Relaxed structures: NbW2Mo2C5

One point defect at a time was put into NbW2Mo2C5: C vacancy (next to 6 Mo); W-on-Nb antisite; W vacancy (site 2 of 2). The perfect cell has 40 atoms. Its lattice was held, and the atoms relaxed.

A neutral C vacancy (next to 6 Mo) in NbW2Mo2C5 (P3m1), 40-atom cell, relaxed in r2SCAN:
{"group": "P3m1", "cell": {"a": 5.871, "c": 14.195}, "sites": [["C", "1a", 0, 0, 0.0903], ["C", "1a", 0, 0, 0.3061], ["C", "1a", 0, 0, 0.5025], ["C", "1a", 0, 0, 0.7033], ["C", "3d", 0.0001, 0.5, 0.5028], ["C", "3d", 0.0015, 0.5007, 0.898], ["C", "3d", 0.0028, 0.5014, 0.7006], ["C", "3d", 0.0044, 0.5022, 0.093], ["C", "3d", 0.5, 0, 0.3058], ["Mo", "1c", "2/3", "1/3", 0.7998], ["Mo", "1c", "2/3", "1/3", 0.9971], ["Mo", "3d", 0.168, 0.3361, 0.9995], ["Mo", "3d", 0.1683, 0.3366, 0.7983], ["Nb", "1c", "2/3", "1/3", 0.2007], ["Nb", "3d", 0.1665, 0.333, 0.1998], ["W", "1c", "2/3", "1/3", 0.4013], ["W", "1c", "2/3", "1/3", 0.6], ["W", "3d", 0.1661, 0.3322, 0.6009], ["W", "3d", 0.1666, 0.3332, 0.4015]]}

A neutral C vacancy (next to 6 Mo) in NbW2Mo2C5 (P3m1), 40-atom cell, relaxed in PBEsol:
{"group": "P3m1", "cell": {"a": 5.834, "c": 14.142}, "sites": [["C", "1a", 0, 0, 0.0916], ["C", "1a", 0, 0, 0.3055], ["C", "1a", 0, 0, 0.5022], ["C", "1a", 0, 0, 0.7029], ["C", "3d", 0.0001, 0.5001, 0.5026], ["C", "3d", 0.0017, 0.5008, 0.8983], ["C", "3d", 0.003, 0.5015, 0.701], ["C", "3d", 0.0044, 0.5022, 0.0932], ["C", "3d", 0.5, 0.0001, 0.3052], ["Mo", "1c", "2/3", "1/3", 0.7999], ["Mo", "1c", "2/3", "1/3", 0.9972], ["Mo", "3d", 0.1673, 0.3345, 0.9994], ["Mo", "3d", 0.1676, 0.3353, 0.7986], ["Nb", "1c", "2/3", "1/3", 0.2002], ["Nb", "3d", 0.1664, 0.3329, 0.1996], ["W", "1c", "2/3", "1/3", 0.4012], ["W", "1c", "2/3", "1/3", 0.6003], ["W", "3d", 0.1661, 0.3322, 0.601], ["W", "3d", 0.1666, 0.3333, 0.4014]]}

A neutral W-on-Nb antisite in NbW2Mo2C5 (P3m1), 40-atom cell, relaxed in r2SCAN:
{"group": "P3m1", "cell": {"a": 5.871, "c": 14.195}, "sites": [["C", "1a", 0, 0, 0.0926], ["C", "1a", 0, 0, 0.3065], ["C", "1a", 0, 0, 0.5017], ["C", "1a", 0, 0, 0.7003], ["C", "1a", 0, 0, 0.8987], ["C", "3d", 0.0004, 0.5002, 0.7003], ["C", "3d", 0.5003, 0.0006, 0.502], ["C", "3d", 0.5003, 0.0007, 0.8982], ["C", "3d", 0.502, 0.004, 0.3039], ["C", "3d", 0.5024, 0.0047, 0.0955], ["Mo", "1c", "2/3", "1/3", 0.8001], ["Mo", "1c", "2/3", "1/3", 0.9985], ["Mo", "3d", 0.1663, 0.3325, 0.9984], ["Mo", "3d", 0.1667, 0.3335, 0.8001], ["Nb", "3d", 0.1661, 0.3322, 0.1995], ["W", "1c", "2/3", "1/3", 0.1995], ["W", "1c", "2/3", "1/3", 0.4012], ["W", "1c", "2/3", "1/3", 0.601], ["W", "3d", 0.1663, 0.3326, 0.4012], ["W", "3d", 0.1667, 0.3335, 0.601]]}

A neutral W-on-Nb antisite in NbW2Mo2C5 (P3m1), 40-atom cell, relaxed in PBEsol:
{"group": "P3m1", "cell": {"a": 5.834, "c": 14.142}, "sites": [["C", "1b", "1/3", "2/3", 0.0929], ["C", "1b", "1/3", "2/3", 0.3058], ["C", "1b", "1/3", "2/3", 0.5015], ["C", "1b", "1/3", "2/3", 0.7007], ["C", "1b", "1/3", "2/3", 0.8989], ["C", "3d", 0.3287, 0.1644, 0.0955], ["C", "3d", 0.3294, 0.1647, 0.3034], ["C", "3d", 0.3327, 0.1664, 0.8984], ["C", "3d", 0.3329, 0.1664, 0.5019], ["C", "3d", 0.3337, 0.1669, 0.7006], ["Mo", "1a", 0, 0, 0.8002], ["Mo", "1a", 0, 0, 0.9984], ["Mo", "3d", 0.0007, 0.5003, 0.9984], ["Mo", "3d", 0.5001, 0.0001, 0.8002], ["Nb", "3d", 0.001, 0.5005, 0.1993], ["W", "1a", 0, 0, 0.1994], ["W", "1a", 0, 0, 0.4011], ["W", "1a", 0, 0, 0.6012], ["W", "3d", 0.0006, 0.5003, 0.4011], ["W", "3d", 0.5001, 0.0001, 0.6011]]}

A neutral W vacancy (site 2 of 2) in NbW2Mo2C5 (P3m1), 40-atom cell, relaxed in r2SCAN:
{"group": "P3m1", "cell": {"a": 5.871, "c": 14.195}, "sites": [["C", "1a", 0, 0, 0.0912], ["C", "1a", 0, 0, 0.3102], ["C", "1a", 0, 0, 0.498], ["C", "1a", 0, 0, 0.7022], ["C", "1a", 0, 0, 0.8979], ["C", "3d", 0.0165, 0.5082, 0.5053], ["C", "3d", 0.0257, 0.5128, 0.3035], ["C", "3d", 0.5001, 0.0002, 0.6984], ["C", "3d", 0.5007, 0.0015, 0.0955], ["C", "3d", 0.5011, 0.0022, 0.8976], ["Mo", "1c", "2/3", "1/3", 0.7986], ["Mo", "1c", "2/3", "1/3", 0], ["Mo", "3d", 0.1665, 0.3331, 0.7993], ["Mo", "3d", 0.1668, 0.3336, 0.9985], ["Nb", "1c", "2/3", "1/3", 0.2091], ["Nb", "3d", 0.165, 0.3299, 0.2002], ["W", "1c", "2/3", "1/3", 0.5941], ["W", "3d", 0.1664, 0.3327, 0.5999], ["W", "3d", 0.1746, 0.3492, 0.4008]]}

A neutral W vacancy (site 2 of 2) in NbW2Mo2C5 (P3m1), 40-atom cell, relaxed in PBEsol:
{"group": "P3m1", "cell": {"a": 5.834, "c": 14.142}, "sites": [["C", "1a", 0, 0, 0.0915], ["C", "1a", 0, 0, 0.3092], ["C", "1a", 0, 0, 0.4984], ["C", "1a", 0, 0, 0.7024], ["C", "1a", 0, 0, 0.8982], ["C", "3d", 0.0158, 0.5079, 0.5048], ["C", "3d", 0.0258, 0.5129, 0.3029], ["C", "3d", 0.5002, 0.0004, 0.6989], ["C", "3d", 0.5008, 0.0017, 0.0956], ["C", "3d", 0.5011, 0.0022, 0.898], ["Mo", "1c", "2/3", "1/3", 0.7987], ["Mo", "1c", "2/3", "1/3", 0.9999], ["Mo", "3d", 0.1666, 0.3332, 0.7995], ["Mo", "3d", 0.1668, 0.3335, 0.9984], ["Nb", "1c", "2/3", "1/3", 0.2086], ["Nb", "3d", 0.1652, 0.3305, 0.2], ["W", "1c", "2/3", "1/3", 0.5945], ["W", "3d", 0.1664, 0.3328, 0.6001], ["W", "3d", 0.1735, 0.347, 0.4007]]}
